Sr2IrGaO6 (C2/m)

The starting structure is a calculated one, made by putting other elements into a structure from the Materials Project or the Crystallography Open Database and relaxing it with the learned potential PET-OMat.

Structure relaxed by r2SCAN in the program VASP. Relaxed separately: PBEsol (VASP) and the machine-learned potential MACE-MPA-0.

Computing times, on virtual CPUs of a shared Intel Xeon server
Method | k-points | One run
r2SCAN (VASP) | 7×7×7 | 4.3 min on 16 CPUs
PBEsol (VASP) | 7×7×7 | 3.8 min on 6 CPUs
rMS-RPBEl (VASP) | 7×7×7 | 6.5 min on 6 CPUs
MACE-MPA-0 | n/a | under 1 s on 1 CPU
One run is the wall time to compute the 10-atom cell from scratch, at fixed geometry with those k-points, plus any analysis of its bands, orbitals and charges, which differs between methods.

r2SCAN tends to overstate a metal's moments. r2SCAN often misses the gap of magnetic compounds like this one. Bulk Sr2IrGaO6 was computed with parallel spins. At its relaxed geometry under PBEsol, one antiparallel start ends within 15 meV per magnetic atom, so the true order is left open. That test may not hold for r2SCAN, which finds much larger moments. The k-mesh alone can make changes of about 3% in the density of states, so its trend here is hardly resolved.

The crystal is monoclinic (C2/m). Its primitive cell in extended XYZ format, in Å:
10
Lattice="4.7967 -2.7616 -0.0022 4.7967 2.7616 -0.0022 -3.2544 0 4.5489" pbc="T T T"
O 1.744 0 0.899
O 4.595 0 3.645
O 4.153 -1.382 1.257
O 2.186 1.382 3.288
O 2.186 -1.382 3.288
O 4.153 1.382 1.257
Ga 0 0 0
Sr -0.037 0 3.403
Sr 6.376 0 1.141
Ir 3.17 0 2.272

At 0 K, MACE-MPA-0 finds it unstable, with imaginary vibration in a supercell of 80 atoms (down to 46i cm⁻¹).

Property | r2SCAN | PBEsol | MACE-MPA-0
Formation energy (eV/atom) | −2.157 | −2.014 | −2.053
Spin moment per atom (μB) | 0.20 | 0.16 | n/a
Volume per atom (Å³) | 12.05 | 11.90 | 12.42
Bulk modulus (GPa) | n/a | n/a | 146

It has no band gap in r2SCAN, and the states at the Fermi level are mainly Ir d and O p. The hybrid HSE06 in the program VASP has no result, as it failed a test of convergence.